Relaxed structures: CdSbP

Films of CdSbP with (100) faces were cut to different thicknesses. Each has the bulk's composition, and bare surfaces. Indices refer to the conventional cell of the ordered crystal (C2). The in-plane lattice was held at the bulk's, and all atoms relaxed.

CdSbP (C2), relaxed in HSE06:
{"group": "C2", "cell": {"a": 4.771, "b": 11.587, "c": 6.266, "beta": 111.13}, "sites": [["Cd", "2a", 0, 0.9997, 0], ["Cd", "2b", 0, 0.2977, 0.5], ["P", "4c", 0.1887, 0.3586, 0.1658], ["Sb", "4c", 0.0347, 0.6685, 0.7876]]}

CdSbP (C2), relaxed in PBEsol:
{"group": "C2", "cell": {"a": 4.708, "b": 11.417, "c": 6.19, "beta": 111.54}, "sites": [["Cd", "2a", 0, 0.9995, 0], ["Cd", "2b", 0, 0.3056, 0.5], ["P", "4c", 0.1935, 0.3587, 0.1687], ["Sb", "4c", 0.0257, 0.6645, 0.7803]]}

The (100) surface of CdSbP (C2), 4.4 Å film, relaxed in HSE06:
12
Lattice="6.2667 0 0 0 11.584 0 0 0 16.884" pbc="T T F"
P 1.649 0.227 6.698
Sb 5.202 2.707 7.2
P 0.026 10.445 7.29
Cd 3.556 10.485 7.722
Cd 2.527 2.569 8.015
Sb 2.386 6.598 8.013
Sb 0.239 0.806 8.871
Cd 0.098 8.361 8.869
Cd 5.335 4.693 9.162
P 2.599 4.653 9.594
Sb 3.69 8.499 9.684
P 0.976 6.019 10.186

The (100) surface of CdSbP (C2), 4.4 Å film, relaxed in PBEsol:
12
Lattice="6.1903 0 0 0 11.417 0 0 0 16.884" pbc="T T F"
P 1.648 0.263 6.741
Sb 5.136 2.645 7.214
P 0.016 10.27 7.298
Cd 3.538 10.359 7.747
Cd 2.445 2.543 7.99
Sb 2.369 6.474 7.952
Sb 0.224 0.765 8.932
Cd 0.148 8.251 8.894
Cd 5.245 4.651 9.137
P 2.576 4.562 9.586
Sb 3.647 8.354 9.67
P 0.945 5.972 10.143

The (100) surface of CdSbP (C2), 4.4 Å film, relaxed in r2SCAN:
12
Lattice="6.2692 0 0 0 11.5993 0 0 0 16.884" pbc="T T F"
P 1.676 0.22 6.711
Sb 5.2 2.714 7.182
P 0.041 10.449 7.297
Cd 3.582 10.502 7.743
Cd 2.523 2.573 7.998
Sb 2.384 6.616 8.013
Sb 0.242 0.816 8.871
Cd 0.103 8.373 8.887
Cd 5.313 4.703 9.141
P 2.585 4.65 9.587
Sb 3.695 8.514 9.702
P 0.95 6.02 10.173

The (100) surface of CdSbP (C2), 6.6 Å film, relaxed in HSE06:
18
Lattice="6.2667 0 0 0 11.584 0 0 0 19.0735" pbc="T T F"
Sb 1.808 1.745 6.615
Sb 5.392 2.574 6.715
P 1.686 10.709 6.763
Cd 0.3 4.911 7.91
Cd 3.93 10.167 7.851
P 0.189 10.074 8.307
P 2.468 3.211 8.716
Sb 0.357 7.677 9.316
Cd 1.75 0.4 9.537
Cd 4.883 2.352 9.537
Sb 3.143 7.677 9.757
P 1.032 3.211 10.358
P 3.311 10.074 10.767
Cd 3.2 4.911 11.163
Cd 5.837 10.167 11.222
P 1.814 10.709 12.311
Sb 4.374 2.574 12.358
Sb 1.692 1.745 12.458

The (100) surface of CdSbP (C2), 6.6 Å film, relaxed in PBEsol:
18
Lattice="6.1903 0 0 0 11.417 0 0 0 19.0735" pbc="T T F"
Sb 1.795 1.703 6.587
P 1.73 10.514 6.74
Sb 5.249 2.364 6.77
Cd 4.007 10.372 7.848
Cd 0.16 4.749 8.062
P 0.272 9.959 8.35
P 2.464 3.201 8.718
Sb 0.293 7.521 9.377
Cd 1.729 0.512 9.537
Cd 4.824 2.098 9.537
Sb 3.164 7.521 9.697
P 0.993 3.201 10.356
P 3.185 9.959 10.724
Cd 3.298 4.749 11.012
Cd 5.641 10.372 11.225
Sb 4.399 2.364 12.303
P 1.727 10.514 12.334
Sb 1.662 1.703 12.486

The (100) surface of CdSbP (C2), 6.6 Å film, relaxed in r2SCAN:
18
Lattice="6.2692 0 0 0 11.5993 0 0 0 19.0735" pbc="T T F"
Sb 1.813 1.748 6.632
Sb 5.388 2.547 6.727
P 1.683 10.718 6.779
Cd 3.931 10.212 7.876
Cd 0.257 4.902 7.954
P 0.183 10.067 8.318
P 2.476 3.288 8.725
Sb 0.345 7.649 9.334
Cd 1.751 0.422 9.537
Cd 4.885 2.342 9.537
Sb 3.157 7.649 9.739
P 1.026 3.288 10.349
P 3.318 10.067 10.755
Cd 3.245 4.902 11.119
Cd 5.84 10.212 11.198
Sb 4.383 2.547 12.346
P 1.818 10.718 12.294
Sb 1.688 1.748 12.441

The (100) surface of CdSbP (C2), 8.8 Å film, relaxed in HSE06:
24
Lattice="6.2667 0 0 0 11.584 0 0 0 21.263" pbc="T T F"
Sb 5.21 2.468 6.871
Sb 1.704 1.928 6.971
P 1.877 10.968 6.97
Cd 0.129 4.953 7.752
Cd 4.139 10.834 8.13
P 0.367 10.191 8.373
Sb 0.547 7.65 8.92
P 2.153 3.582 8.991
Sb 3.377 7.582 9.023
Cd 4.652 2.586 9.649
Cd 1.205 11.205 10.525
P 0.67 3.701 10.592
Cd 3.17 5.413 10.738
P 3.705 9.493 10.671
Cd 5.99 8.378 11.614
Sb 0.998 1.79 12.24
Sb 3.828 1.858 12.343
P 2.222 9.374 12.272
P 4.008 4.399 12.89
Cd 0.236 5.042 13.133
Cd 4.246 10.745 13.511
P 2.498 5.176 14.293
Sb 2.671 7.72 14.292
Sb 5.431 8.26 14.392

The (100) surface of CdSbP (C2), 8.8 Å film, relaxed in PBEsol:
24
Lattice="6.1903 0 0 0 11.417 0 0 0 21.263" pbc="T T F"
P 2.006 11.041 7.102
Sb 1.524 2.119 7.159
Sb 4.805 2.285 7.156
Cd 5.733 4.777 8.304
Cd 4.224 10.935 8.354
P 0.543 10.2 8.484
Sb 3.774 7.345 8.554
Sb 0.859 7.58 8.611
P 1.753 3.538 9.403
Cd 4.185 2.222 9.941
Cd 3.354 5.324 10.435
P 4.13 9.162 10.357
Cd 0.967 11.033 10.828
P 0.192 3.454 10.906
Cd 0.137 7.93 11.322
P 2.569 9.246 11.86
Sb 0.548 1.636 12.709
Sb 3.463 1.872 12.652
P 3.779 4.491 12.779
Cd 0.098 5.226 12.909
Cd 4.779 10.485 12.959
Sb 2.798 7.828 14.104
Sb 5.707 7.993 14.107
P 2.315 5.333 14.161

The (100) surface of CdSbP (C2), 8.8 Å film, relaxed in r2SCAN:
24
Lattice="6.2692 0 0 0 11.5993 0 0 0 21.263" pbc="T T F"
Sb 1.654 1.971 7.03
Sb 5.116 2.401 6.956
P 1.944 11.045 7.029
Cd 0.031 4.908 7.847
Cd 4.189 11.011 8.259
P 0.419 10.243 8.387
Sb 0.64 7.655 8.832
Sb 3.493 7.568 8.882
P 2.049 3.6 9.13
Cd 4.561 2.471 9.739
Cd 3.337 5.42 10.631
P 3.846 9.456 10.57
Cd 1.04 11.22 10.632
P 0.531 3.656 10.693
Cd 6.085 8.271 11.524
P 2.328 9.399 12.133
Sb 0.884 1.768 12.381
Sb 3.737 1.856 12.431
P 3.957 4.443 12.876
Cd 0.188 5.212 13.004
Cd 4.346 10.708 13.416
P 2.433 5.245 14.234
Sb 2.723 7.771 14.233
Sb 5.53 8.201 14.307
